Relaxed structures: GaAlP2

In GaAlP2, every Al atom was replaced by B, In or Sb. Each began in the structure of GaAlP2, and the atoms and the lattice relaxed within its symmetry.

GaSbP2 (P-4m2), unstable to distortion according to a learned potential, relaxed in PBEsol (VASP):
{"group": "P-4m2", "cell": {"a": 3.895, "c": 6.392}, "sites": [["Ga", "1a", 0, 0, 0], ["P", "2g", 0, 0.5, 0.2093], ["Sb", "1c", 0.5, 0.5, 0.5]]}

GaSbP2 (P-4m2), held on the lattice of GaAlP2, relaxed in PBEsol (VASP):
{"group": "P-4m2", "cell": {"a": 3.859, "c": 5.448}, "sites": [["Ga", "1a", 0, 0, 0], ["P", "2g", 0, 0.5, 0.2074], ["Sb", "1c", 0.5, 0.5, 0.5]]}
